Relaxed structures: MgZnTe2

Films of MgZnTe2 with (100) faces were cut to different thicknesses. Each has the bulk's composition, and bare surfaces. Indices refer to the conventional cell of the ordered crystal (Pmn21). On the hexagonal axes of the simpler crystal in which Mg and Zn aren't told apart, (100) is of the type {11-20}. The in-plane lattice was held at the bulk's, and all atoms relaxed.

The (100) surface of MgZnTe2 (Pmn21), 4.5 Å film, relaxed in PBE (GPAW):
8
Lattice="7.8019 0 0 0 7.3089 0 0 0 15.2349" pbc="T T F"
Te 3.163 2.691 6.218
Te 0.585 6.177 6.362
Zn 1.012 3.749 7.24
Mg 2.839 0.173 7.281
Zn 6.79 0.095 7.994
Mg 4.963 3.828 7.954
Te 7.217 2.523 8.873
Te 4.639 6.346 9.017

The (100) surface of MgZnTe2 (Pmn21), 6.7 Å film, relaxed in PBE (GPAW):
12
Lattice="7.8019 0 0 0 7.3089 0 0 0 17.4698" pbc="T T F"
Te 3.295 2.797 6.275
Te 0.413 6.262 6.4
Mg 2.826 0.17 6.9
Zn 1.049 3.826 7.041
Te 7.224 2.571 8.735
Mg 4.483 3.506 8.735
Te 4.613 6.373 8.735
Zn 7.28 7.119 8.735
Zn 1.049 3.826 10.429
Mg 2.826 0.17 10.569
Te 0.413 6.262 11.07
Te 3.295 2.797 11.194

The (100) surface of MgZnTe2 (Pmn21), 8.9 Å film, relaxed in PBE (GPAW):
16
Lattice="7.8019 0 0 0 7.3089 0 0 0 19.7047" pbc="T T F"
Te 3.249 2.795 6.184
Te 0.46 6.281 6.429
Mg 2.797 0.249 7.089
Zn 1.074 3.851 7.111
Mg 4.531 3.55 8.536
Zn 7.226 7.184 8.676
Te 7.223 2.603 8.759
Te 4.632 6.377 8.812
Te 3.17 2.722 10.893
Te 0.578 6.258 10.946
Zn 0.576 3.53 11.029
Mg 3.271 7.205 11.169
Zn 6.728 0.197 12.593
Mg 5.004 3.904 12.616
Te 7.342 2.626 13.276
Te 4.553 6.45 13.521
